Tetragonal Al7P2As2Sb3 from first principles

Al7P2As2Sb3 was modelled from In7P2As2Sb3 (I-4m2; itself made from InAs by substitution) by replacing In by Al.

How was it computed?
r2SCAN: meta-GGA DFT (our DFT code), gave the structure
G0W0@HSE06: many-body GW (VASP), at the r2SCAN geometry

Computing times, on virtual CPUs of a shared AMD EPYC server
Method | k-points | One run
r2SCAN (our DFT code) | 6×6×6 | 86 s on 1 CPU
SCAN+rVV10 (VASP) | 6×6×6 | not given
SCAN (VASP) | 6×6×6 | not given
LC-ωPBE+SOC (our DFT code) | 4×4×4 | 8.9 min on 12 CPUs
HSE06 (our DFT code) | 4×4×4 | 77 s on 4 CPUs
G0W0@HSE06 (VASP) | 2×2×2 | not given
evGW@r2SCAN (VASP) | 2×2×2 | not given
One run is the wall time to compute the 14-atom cell from scratch, at fixed geometry with those k-points, plus any analysis of its bands, orbitals and charges, which differs between methods. Semilocal runs correct the energies, forces and stresses of HSE06 (our DFT code) for a coarse k-mesh, and a single run's time leaves them out.

The G0W0@HSE06 gap is rough, as its basis and k-mesh aren't fully converged. Spin-orbit coupling is left out of the properties listed below, though the crystal holds Sb. The formation energy's elemental references include orthorhombic P. For the thermal conductivity, force constants were fitted to randomly displaced supercells, with k-meshes of their own, for the phonons' Boltzmann equation with three-phonon, four-phonon and isotope scattering. The crystal is perfect, ordered and at its 0 K volume, and conduction and scattering by electrons are left out. With r2SCAN or PBEsol, half of about 90 measured crystals came within a fifth and nine in ten within a factor of 2, not counting the softest and most anharmonic, for which no value is given. A random alloy can conduct several times less than an ordered one, and tens of times less if its masses differ widely. A learned potential lacks long-range dipole forces, and is typically 10 to 25% from DFT.

Where are the atoms?
data_Al7P2As2Sb3
_symmetry_space_group_name_H-M 'I-4m2'
_symmetry_Int_Tables_number 119
_cell_length_a 4.126
_cell_length_b 4.126
_cell_length_c 40.778
_cell_angle_alpha 90
_cell_angle_beta 90
_cell_angle_gamma 90
loop_
_atom_site_label
_atom_site_fract_x
_atom_site_fract_y
_atom_site_fract_z
P1 0 0 0.2187
As1 0 0 0.0738
Al1 0.5 0 0.0397
Al2 0 0.5 0.1079
Al3 0.5 0 0.1871
Al4 0 0.5 0.25
Sb1 0 0 0.5
Sb2 0 0 0.3525

What is known of its stability?
At 0 K, r2SCAN finds no imaginary vibration at the zone centre.

What does the calculation predict?
Band gap (eV): r2SCAN gives 1.21, G0W0@HSE06 gives 1.69
Formation energy (eV/atom): r2SCAN gives −0.454
Volume per atom (Å³): r2SCAN gives 24.79
Mean lattice thermal conductivity at 300 K (W/(m K)): r2SCAN gives 30.3

In r2SCAN the gap is direct; the valence edge is mainly Sb p and As p. evGW@r2SCAN tends to overestimate gaps. The self-consistent evGW@r2SCAN in the program VASP gives a band gap of 1.66 eV. LC-ωPBE typically makes a semiconductor's gap 4.5 eV too wide. The hybrid LC-ωPBE+SOC in our DFT code disagrees on the band gap, giving 5.50 eV. PBEsol in our DFT code disagrees on the formation energy, giving −0.293 eV/atom.